Relaxed structures: FeRh4Si2

Films of FeRh4Si2 with (10-11) faces were cut to different thicknesses. Each has the bulk's composition, and bare surfaces. Indices refer to the conventional cell of the ordered crystal (R-3m). The in-plane lattice was held at the bulk's, and all atoms relaxed.

The (10-11) surface of FeRh4Si2 (R-3m), 3.5 Å film, spin-polarized, relaxed in PBEsol:
7
Lattice="7.0323 0 0 -1.1662 3.8784 0 0 0 15.5931" pbc="T T F"
Rh 4.983 3.613 6.452
Si 1.202 0.361 7.346
Rh 3.475 1.045 7.278
Fe 5.866 1.764 7.797
Si 3.498 3.166 8.247
Rh 1.225 2.483 8.316
Rh 5.584 3.793 9.141

The (10-11) surface of FeRh4Si2 (R-3m), 3.5 Å film, spin-polarized, relaxed in r2SCAN:
7
Lattice="7.0647 0.0011 0 -1.1709 3.8942 0 0 0 15.5931" pbc="T T F"
Rh 5.056 3.643 6.43
Rh 3.48 1.046 7.253
Si 1.21 0.364 7.404
Fe 5.893 1.772 7.797
Si 3.512 3.179 8.189
Rh 1.242 2.497 8.34
Rh 5.56 3.795 9.164

The (10-11) surface of FeRh4Si2 (R-3m), 6.9 Å film, spin-polarized, relaxed in PBEsol:
14
Lattice="7.0323 0 0 -1.1662 3.8784 0 0 0 19.0472" pbc="T T F"
Rh 4.707 3.53 6.583
Si 1.133 0.341 7.112
Rh 3.4 1.022 7.526
Fe 5.886 1.77 7.598
Rh 1.119 2.451 8.269
Si 3.464 3.156 8.612
Rh 5.81 3.862 9.146
Rh 4.756 1.43 9.901
Si 0.069 2.135 10.435
Rh 2.415 2.841 10.778
Fe 4.68 3.522 11.45
Rh 1.3 0.391 11.521
Si 3.567 1.073 11.935
Rh 5.86 1.762 12.464

The (10-11) surface of FeRh4Si2 (R-3m), 6.9 Å film, spin-polarized, relaxed in r2SCAN:
14
Lattice="7.0647 0.0011 0 -1.1709 3.8942 0 0 0 19.0472" pbc="T T F"
Rh 4.783 3.561 6.546
Si 1.162 0.349 7.108
Rh 3.422 1.029 7.515
Fe 5.908 1.777 7.614
Rh 1.128 2.462 8.266
Si 3.489 3.172 8.591
Rh 5.845 3.881 9.138
Rh 4.771 1.434 9.909
Si 0.062 2.142 10.456
Rh 2.423 2.852 10.781
Fe 4.707 3.539 11.433
Rh 1.3 0.391 11.532
Si 3.56 1.07 11.939
Rh 5.832 1.754 12.501

The (10-11) surface of FeRh4Si2 (R-3m), 10.4 Å film, spin-polarized, relaxed in PBEsol:
21
Lattice="7.0323 0 0 -1.1662 3.8784 0 0 0 22.5013" pbc="T T F"
Rh 4.733 3.538 6.586
Si 1.168 0.351 7.082
Rh 3.429 1.031 7.509
Fe 5.891 1.771 7.612
Rh 1.143 2.458 8.256
Si 3.461 3.155 8.618
Rh 0.002 0.001 9.127
Rh 4.725 1.421 9.93
Si 0.061 2.133 10.431
Rh 2.348 2.82 10.8
Fe 4.7 3.528 11.251
Rh 1.186 0.357 11.701
Si 3.473 1.044 12.07
Rh 5.841 1.756 12.571
Rh 3.532 3.176 13.375
Si 0.073 0.022 13.883
Rh 2.39 0.719 14.245
Fe 4.675 1.406 14.889
Rh 0.105 2.146 14.992
Si 2.366 2.826 15.42
Rh 4.667 3.518 15.915

The (10-11) surface of FeRh4Si2 (R-3m), 10.4 Å film, spin-polarized, relaxed in r2SCAN:
21
Lattice="7.0647 0.0011 0 -1.1709 3.8942 0 0 0 22.5013" pbc="T T F"
Rh 4.832 3.576 6.544
Si 1.212 0.364 7.079
Rh 3.474 1.045 7.474
Fe 5.931 1.783 7.631
Rh 1.175 2.477 8.237
Si 3.498 3.175 8.587
Rh 0.016 0.005 9.118
Rh 4.747 1.427 9.927
Si 0.074 2.145 10.43
Rh 2.361 2.833 10.796
Fe 4.722 3.543 11.251
Rh 1.189 0.358 11.706
Si 3.476 1.045 12.071
Rh 5.868 1.764 12.575
Rh 3.534 3.186 13.383
Si 0.053 0.016 13.914
Rh 2.375 0.714 14.264
Fe 4.685 1.409 14.87
Rh 0.076 2.146 15.027
Si 2.339 2.826 15.422
Rh 4.612 3.51 15.957
